CaSrSn2O6 (Pmm2)

CaSrSn2O6 was built from BaSrHf2O6 (Pmm2; itself made from BaTiO3 by substitution) by replacing Ba by Ca, then replacing Hf by Sn.

Method
The geometry is from PBE (420 eV cutoff) under symmetry constraints. Single-point runs followed with the hybrid PBE0+D3(BJ). Values from the machine-learned potential MACE-MPA-0 follow a separate relaxation.

Computing times, on virtual CPUs of a shared Intel Xeon (Granite Rapids) server
Method | k-points | One run
PBE | 7×3×6 | 30 s on 1 CPU
r2SCAN+rVV10 | 7×3×6 | 40 s on 1 CPU
PBE0+D3(BJ) | 4×2×4 | 3.8 min on 1 CPU
MACE-MPA-0 | n/a | under 1 s on 1 CPU
One run is the wall time to compute the 10-atom cell from scratch, at fixed geometry with those k-points, plus any analysis of its bands, orbitals and charges, which differs between methods.

A machine-learned potential finds that this structure, once disturbed, distorts and gains at least 94 meV per atom.

Structure
The crystal is orthorhombic (Pmm2). Its primitive cell in fractional coordinates:
a, b, c = 4.09, 8.17, 4.132 Å; α, β, γ = 90°, 90°, 90°
O 0.5 0.7581 0.9607
O 0 0 0.9883
O 0 0.7454 0.4322
O 0.5 0.2419 0.9607
O 0 0.5 0.9395
O 0 0.2546 0.4322
Sr 0.5 0.5 0.404
Ca 0.5 0 0.3175
Sn 0 0.751 0.9225
Sn 0 0.249 0.9225

Ca has 4 O at 2.46 to 2.47 Å.

Properties
Property | PBE | PBE0+D3(BJ) | MACE-MPA-0
Band gap (eV) | 1.08 | 3.41 | n/a
Formation energy (eV/atom) | −2.109 | n/a | −2.300
Volume per atom (Å³) | 13.81 | n/a | 13.83
Bulk modulus (GPa) | 125 | n/a | 130
Harmonic-mean electron mass (m_e) | 0.197 | n/a | n/a
Shear modulus (GPa) | 64 | n/a | 70

In PBE the gap is indirect; the valence edge is mainly O p; the conduction edge is mainly Sn s and O s.

Stability
At 0 K, PBE finds no imaginary vibration at the zone centre, though MACE-MPA-0 finds it unstable, with imaginary vibration in a supercell of 40 atoms (down to 171i cm⁻¹).